Relaxed structures: TaMn2Ga

In TaMn2Ga, every Mn atom was replaced by Cr, Co or Re. Each began in the structure of TaMn2Ga, and the atoms and the lattice relaxed within its symmetry.

TaMn2Ga (P4/mmm), spin-polarized, relaxed in r2SCAN (VASP):
{"group": "P4/mmm", "cell": {"a": 4.057, "c": 3.371}, "sites": [["Ga", "1c", 0.5, 0.5, 0], ["Mn", "2e", 0, 0.5, 0.5], ["Ta", "1a", 0, 0, 0]]}

TaMn2Ga (P4/mmm), spin-polarized, relaxed in WC (GPAW):
{"group": "P4/mmm", "cell": {"a": 4.092, "c": 3.157}, "sites": [["Ga", "1c", 0.5, 0.5, 0], ["Mn", "2e", 0, 0.5, 0.5], ["Ta", "1a", 0, 0, 0]]}

TaMn2Ga (P4/mmm), spin-polarized, relaxed in SCAN (VASP):
{"group": "P4/mmm", "cell": {"a": 4.037, "c": 3.253}, "sites": [["Ga", "1c", 0.5, 0.5, 0], ["Mn", "2e", 0, 0.5, 0.5], ["Ta", "1a", 0, 0, 0]]}

TaCr2Ga (P4/mmm), spin-polarized, relaxed in PBEsol (Quantum ESPRESSO):
{"group": "P4/mmm", "cell": {"a": 4.134, "c": 3.204}, "sites": [["Cr", "2e", 0, 0.5, 0.5], ["Ga", "1c", 0.5, 0.5, 0], ["Ta", "1a", 0, 0, 0]]}

TaCr2Ga (P4/mmm), spin-polarized, relaxed in WC (GPAW):
{"group": "P4/mmm", "cell": {"a": 4.141, "c": 3.209}, "sites": [["Cr", "2e", 0, 0.5, 0.5], ["Ga", "1c", 0.5, 0.5, 0], ["Ta", "1a", 0, 0, 0]]}

TaCr2Ga (P4/mmm), spin-polarized, relaxed in SCAN (VASP):
{"group": "P4/mmm", "cell": {"a": 4.218, "c": 3.169}, "sites": [["Cr", "2e", 0, 0.5, 0.5], ["Ga", "1c", 0.5, 0.5, 0], ["Ta", "1a", 0, 0, 0]]}

TaCo2Ga (P4/mmm), spin-polarized, relaxed in PBEsol (Quantum ESPRESSO):
{"group": "P4/mmm", "cell": {"a": 4.04, "c": 3.134}, "sites": [["Co", "2e", 0, 0.5, 0.5], ["Ga", "1c", 0.5, 0.5, 0], ["Ta", "1a", 0, 0, 0]]}

TaCo2Ga (P4/mmm), spin-polarized, relaxed in WC (GPAW):
{"group": "P4/mmm", "cell": {"a": 4.066, "c": 3.132}, "sites": [["Co", "2e", 0, 0.5, 0.5], ["Ga", "1c", 0.5, 0.5, 0], ["Ta", "1a", 0, 0, 0]]}

TaCo2Ga (P4/mmm), spin-polarized, relaxed in SCAN (VASP):
{"group": "P4/mmm", "cell": {"a": 4.162, "c": 2.997}, "sites": [["Co", "2e", 0, 0.5, 0.5], ["Ga", "1c", 0.5, 0.5, 0], ["Ta", "1a", 0, 0, 0]]}

TaRe2Ga (P4/mmm), relaxed in PBEsol (Quantum ESPRESSO):
{"group": "P4/mmm", "cell": {"a": 4.325, "c": 3.221}, "sites": [["Ga", "1c", 0.5, 0.5, 0], ["Re", "2e", 0, 0.5, 0.5], ["Ta", "1a", 0, 0, 0]]}

TaRe2Ga (P4/mmm), relaxed in WC (GPAW):
{"group": "P4/mmm", "cell": {"a": 4.34, "c": 3.228}, "sites": [["Ga", "1c", 0.5, 0.5, 0], ["Re", "2e", 0, 0.5, 0.5], ["Ta", "1a", 0, 0, 0]]}

TaRe2Ga (P4/mmm), relaxed in SCAN (VASP):
{"group": "P4/mmm", "cell": {"a": 4.312, "c": 3.21}, "sites": [["Ga", "1c", 0.5, 0.5, 0], ["Re", "2e", 0, 0.5, 0.5], ["Ta", "1a", 0, 0, 0]]}

TaRe2Ga (P4/mmm), held on the lattice of TaMn2Ga, relaxed in r2SCAN (VASP):
{"group": "P4/mmm", "cell": {"a": 4.057, "c": 3.371}, "sites": [["Ga", "1c", 0.5, 0.5, 0], ["Re", "2e", 0, 0.5, 0.5], ["Ta", "1a", 0, 0, 0]]}

TaRe2Ga (P4/mmm), held on the lattice of TaMn2Ga, relaxed in PBEsol (Quantum ESPRESSO):
{"group": "P4/mmm", "cell": {"a": 4.069, "c": 3.156}, "sites": [["Ga", "1c", 0.5, 0.5, 0], ["Re", "2e", 0, 0.5, 0.5], ["Ta", "1a", 0, 0, 0]]}

TaRe2Ga (P4/mmm), held on the lattice of TaMn2Ga, relaxed in WC (GPAW):
{"group": "P4/mmm", "cell": {"a": 4.092, "c": 3.157}, "sites": [["Ga", "1c", 0.5, 0.5, 0], ["Re", "2e", 0, 0.5, 0.5], ["Ta", "1a", 0, 0, 0]]}

TaRe2Ga (P4/mmm), held on the lattice of TaMn2Ga, relaxed in SCAN (VASP):
{"group": "P4/mmm", "cell": {"a": 4.037, "c": 3.253}, "sites": [["Ga", "1c", 0.5, 0.5, 0], ["Re", "2e", 0, 0.5, 0.5], ["Ta", "1a", 0, 0, 0]]}
